Relaxed structures: MgHgSeTe

In MgHgSeTe, every Mg atom was replaced by Zn or Cd. Each began in the structure of MgHgSeTe, and the atoms and the lattice relaxed within its symmetry.

MgHgSeTe (R3m), relaxed in LAK (VASP):
{"group": "R3m", "cell": {"a": 4.522, "c": 44.265}, "sites": [["Hg", "3a", 0, 0, 0.0035], ["Hg", "3a", 0, 0, 0.7519], ["Mg", "3a", 0, 0, 0.2481], ["Mg", "3a", 0, 0, 0.4953], ["Se", "3a", 0, 0, 0.0654], ["Se", "3a", 0, 0, 0.8143], ["Te", "3a", 0, 0, 0.3121], ["Te", "3a", 0, 0, 0.5594]]}

MgHgSeTe (R3m), relaxed in PBE+D3(BJ) (SIESTA):
{"group": "R3m", "cell": {"a": 4.464, "c": 43.363}, "sites": [["Hg", "3a", 0, 0, 0.2485], ["Hg", "3a", 0, 0, 0.9958], ["Mg", "3a", 0, 0, 0.5055], ["Mg", "3a", 0, 0, 0.7517], ["Se", "3a", 0, 0, 0.1861], ["Se", "3a", 0, 0, 0.9342], ["Te", "3a", 0, 0, 0.4409], ["Te", "3a", 0, 0, 0.6873]]}

ZnHgSeTe (R3m), relaxed in PBEsol (Quantum ESPRESSO):
{"group": "R3m", "cell": {"a": 4.302, "c": 42.547}, "sites": [["Hg", "3a", 0, 0, 0.0035], ["Hg", "3a", 0, 0, 0.7534], ["Se", "3a", 0, 0, 0.0648], ["Se", "3a", 0, 0, 0.8159], ["Te", "3a", 0, 0, 0.3083], ["Te", "3a", 0, 0, 0.5597], ["Zn", "3a", 0, 0, 0.2468], ["Zn", "3a", 0, 0, 0.4976]]}

ZnHgSeTe (R3m), relaxed in LAK (VASP):
{"group": "R3m", "cell": {"a": 4.42, "c": 43.629}, "sites": [["Hg", "3a", 0, 0, 0.2466], ["Hg", "3a", 0, 0, 0.9973], ["Se", "3a", 0, 0, 0.1839], ["Se", "3a", 0, 0, 0.9354], ["Te", "3a", 0, 0, 0.4401], ["Te", "3a", 0, 0, 0.6916], ["Zn", "3a", 0, 0, 0.502], ["Zn", "3a", 0, 0, 0.7533]]}

ZnHgSeTe (R3m), relaxed in PBE+D3(BJ) (SIESTA):
{"group": "R3m", "cell": {"a": 4.343, "c": 42.945}, "sites": [["Hg", "3a", 0, 0, 0.2464], ["Hg", "3a", 0, 0, 0.9966], ["Se", "3a", 0, 0, 0.184], ["Se", "3a", 0, 0, 0.9351], ["Te", "3a", 0, 0, 0.4404], ["Te", "3a", 0, 0, 0.6915], ["Zn", "3a", 0, 0, 0.5026], ["Zn", "3a", 0, 0, 0.7533]]}

CdHgSeTe (R3m), relaxed in PBEsol (Quantum ESPRESSO):
{"group": "R3m", "cell": {"a": 4.468, "c": 43.781}, "sites": [["Cd", "3a", 0, 0, 0.5049], ["Cd", "3a", 0, 0, 0.75], ["Hg", "3a", 0, 0, 0.2501], ["Hg", "3a", 0, 0, 0.9951], ["Se", "3a", 0, 0, 0.1889], ["Se", "3a", 0, 0, 0.9347], ["Te", "3a", 0, 0, 0.4404], ["Te", "3a", 0, 0, 0.6859]]}

CdHgSeTe (R3m), relaxed in LAK (VASP):
{"group": "R3m", "cell": {"a": 4.6, "c": 44.956}, "sites": [["Cd", "3a", 0, 0, 0.25], ["Cd", "3a", 0, 0, 0.4952], ["Hg", "3a", 0, 0, 0.0042], ["Hg", "3a", 0, 0, 0.75], ["Se", "3a", 0, 0, 0.0652], ["Se", "3a", 0, 0, 0.8114], ["Te", "3a", 0, 0, 0.3143], ["Te", "3a", 0, 0, 0.5598]]}

CdHgSeTe (R3m), relaxed in PBE+D3(BJ) (SIESTA):
{"group": "R3m", "cell": {"a": 4.501, "c": 43.884}, "sites": [["Cd", "3a", 0, 0, 0.2499], ["Cd", "3a", 0, 0, 0.495], ["Hg", "3a", 0, 0, 0.0046], ["Hg", "3a", 0, 0, 0.7499], ["Se", "3a", 0, 0, 0.0655], ["Se", "3a", 0, 0, 0.8114], ["Te", "3a", 0, 0, 0.3141], ["Te", "3a", 0, 0, 0.5596]]}

CdHgSeTe (R3m), held on the lattice of MgHgSeTe, relaxed in PBEsol (Quantum ESPRESSO):
{"group": "R3m", "cell": {"a": 4.437, "c": 43.37}, "sites": [["Cd", "3a", 0, 0, 0.25], ["Cd", "3a", 0, 0, 0.4949], ["Hg", "3a", 0, 0, 0.005], ["Hg", "3a", 0, 0, 0.7499], ["Se", "3a", 0, 0, 0.0655], ["Se", "3a", 0, 0, 0.8112], ["Te", "3a", 0, 0, 0.3141], ["Te", "3a", 0, 0, 0.5595]]}

CdHgSeTe (R3m), held on the lattice of MgHgSeTe, relaxed in LAK (VASP):
{"group": "R3m", "cell": {"a": 4.522, "c": 44.259}, "sites": [["Cd", "3a", 0, 0, 0.505], ["Cd", "3a", 0, 0, 0.7501], ["Hg", "3a", 0, 0, 0.25], ["Hg", "3a", 0, 0, 0.9956], ["Se", "3a", 0, 0, 0.1886], ["Se", "3a", 0, 0, 0.9346], ["Te", "3a", 0, 0, 0.4404], ["Te", "3a", 0, 0, 0.6858]]}

CdHgSeTe (R3m), held on the lattice of MgHgSeTe, relaxed in PBE+D3(BJ) (SIESTA):
{"group": "R3m", "cell": {"a": 4.464, "c": 43.353}, "sites": [["Cd", "3a", 0, 0, 0.5053], ["Cd", "3a", 0, 0, 0.7503], ["Hg", "3a", 0, 0, 0.2501], ["Hg", "3a", 0, 0, 0.9953], ["Se", "3a", 0, 0, 0.1884], ["Se", "3a", 0, 0, 0.9341], ["Te", "3a", 0, 0, 0.4405], ["Te", "3a", 0, 0, 0.6859]]}
